LaTaO2S2 (R-3m)

The starting structure is that of CeO2 (Fm-3m), with Ce replaced by equal parts of La and Ta and half of the O replaced by S in one ordered arrangement.

How was it computed?
PBE: plane-wave DFT, gave the structure
HSE06: hybrid DFT, at the PBE geometry
PET-OMat-S: machine-learned potential, relaxed for itself

Computing times, on virtual CPUs of a shared Intel Xeon (Granite Rapids) server
Method | k-points | One run
PBE | 11×11×11 | 64 s on 1 CPU
r2SCAN | 11×11×11 | 75 s on 1 CPU
HSE06 | 6×6×6 | 2.2 min on 2 CPUs
PET-OMat-S | n/a | under 1 s on 1 CPU
One run is the wall time to compute the 6-atom cell from scratch, at fixed geometry with those k-points, plus any analysis of its bands, orbitals and charges, which differs between methods.

A machine-learned potential finds that this structure, once disturbed, distorts and gains at least 428 meV per atom. The formation energy's elemental references include the S8 molecule. In PBE, the valence edge lies off the points of symmetry and was only roughly located, which at times puts the hole mass 10% or more off.

Where are the atoms?
data_LaTaO2S2
_symmetry_space_group_name_H-M 'R-3m'
_symmetry_Int_Tables_number 166
_cell_length_a 3.771
_cell_length_b 3.771
_cell_length_c 25.94
_cell_angle_alpha 90
_cell_angle_beta 90
_cell_angle_gamma 120
loop_
_atom_site_label
_atom_site_fract_x
_atom_site_fract_y
_atom_site_fract_z
O1 0 0 0.3467
S1 0 0 0.0986
La1 0 0 0.5
Ta1 0 0 0

La has 6 S at 2.80 Å; Ta has 6 O at 2.20 and 2 S at 2.56 Å.

What does the calculation predict?
Band gap (eV): PBE gives 0.49, HSE06 gives 1.32
Formation energy (eV/atom): PBE gives −1.788
Volume per atom (Å³): PBE gives 17.75, PET-OMat-S gives 17.73
Bulk modulus (GPa): PET-OMat-S gives 113
Harmonic-mean electron mass (m_e): PBE gives 0.472
Harmonic-mean hole mass (m_e): PBE gives 0.66

In PBE the gap is indirect; the valence edge is mainly O p; the conduction edge is mainly La d.

What is known of its stability?
At 0 K, PET-OMat-S finds it unstable, with imaginary vibration at the zone centre (down to 248i cm⁻¹).